Relaxed structures: CaMg2Sb2

In CaMg2Sb2, a fraction x of the Mg atoms was replaced by Cd. Every composition used one cell of 10 atoms with 4 of these sites, and the atoms and the lattice relaxed.

CaMg2Sb2 (C2/m), relaxed in PBEsol (VASP):
{"group": "C2/m", "cell": {"a": 8.034, "b": 4.648, "c": 7.462, "beta": 90.02}, "sites": [["Ca", "2a", 0, 0, 0], ["Mg", "4i", 0.1668, 0.5, 0.6317], ["Sb", "4i", 0.1667, 0.5, 0.2414]]}

CaMg2Sb2 (C2/m), relaxed in LDA (GPAW):
{"group": "C2/m", "cell": {"a": 7.922, "b": 4.583, "c": 7.35, "beta": 90.02}, "sites": [["Ca", "2a", 0, 0, 0], ["Mg", "4i", 0.1668, 0.5, 0.6322], ["Sb", "4i", 0.1667, 0.5, 0.2411]]}

Ca2Mg3CdSb4 (Cm), relaxed in LDA (GPAW):
{"group": "Cm", "cell": {"a": 16.702, "b": 4.576, "c": 7.905, "beta": 118.17}, "sites": [["Ca", "2a", 0.0013, 0, 0.005], ["Ca", "2a", 0.4989, 0, 0.4947], ["Cd", "2a", 0.1858, 0.5, 0.3518], ["Mg", "2a", 0.1843, 0, 0.8522], ["Mg", "2a", 0.3151, 0.5, 0.1505], ["Mg", "2a", 0.3153, 0, 0.6464], ["Sb", "2a", 0.1192, 0.5, 0.9507], ["Sb", "2a", 0.1198, 0, 0.455], ["Sb", "2a", 0.3783, 0, 0.0444], ["Sb", "2a", 0.3821, 0.5, 0.5494]]}

CaMgCdSb2 (Cm), relaxed in PBEsol (VASP):
{"group": "Cm", "cell": {"a": 8.015, "b": 4.638, "c": 7.482, "beta": 90.04}, "sites": [["Ca", "2a", 0.4999, 0.5, 0.0001], ["Cd", "2a", 0.1668, 0.5, 0.628], ["Mg", "2a", 0.3332, 0, 0.3711], ["Sb", "2a", 0.1667, 0.5, 0.2378], ["Sb", "2a", 0.3334, 0, 0.763]]}

CaMgCdSb2 (Cm), relaxed in LDA (GPAW):
{"group": "Cm", "cell": {"a": 7.895, "b": 4.569, "c": 7.369, "beta": 90.03}, "sites": [["Ca", "2a", 0.4999, 0.5, 0.9997], ["Cd", "2a", 0.1669, 0.5, 0.6282], ["Mg", "2a", 0.3331, 0, 0.371], ["Sb", "2a", 0.1666, 0.5, 0.2378], ["Sb", "2a", 0.3335, 0, 0.7632]]}

Ca2MgCd3Sb4 (Cm), relaxed in LDA (GPAW):
{"group": "Cm", "cell": {"a": 16.722, "b": 4.571, "c": 7.892, "beta": 118.1}, "sites": [["Ca", "2a", 0.0022, 0, 0.0042], ["Ca", "2a", 0.498, 0, 0.4957], ["Cd", "2a", 0.1854, 0.5, 0.3519], ["Cd", "2a", 0.1858, 0, 0.8536], ["Cd", "2a", 0.3161, 0.5, 0.1495], ["Mg", "2a", 0.3132, 0, 0.6454], ["Sb", "2a", 0.1174, 0.5, 0.9502], ["Sb", "2a", 0.1184, 0, 0.4529], ["Sb", "2a", 0.3815, 0.5, 0.551], ["Sb", "2a", 0.3822, 0, 0.0455]]}

CaCd2Sb2 (C2/m), relaxed in PBEsol (VASP):
{"group": "C2/m", "cell": {"a": 8.024, "b": 4.645, "c": 7.489, "beta": 90.02}, "sites": [["Ca", "2a", 0, 0, 0], ["Cd", "4i", 0.1671, 0.5, 0.63], ["Sb", "4i", 0.1663, 0.5, 0.2346]]}

CaCd2Sb2 (C2/m), relaxed in LDA (GPAW):
{"group": "C2/m", "cell": {"a": 7.896, "b": 4.571, "c": 7.377, "beta": 90.01}, "sites": [["Ca", "2a", 0, 0, 0], ["Cd", "4i", 0.1672, 0.5, 0.6298], ["Sb", "4i", 0.1662, 0.5, 0.2347]]}
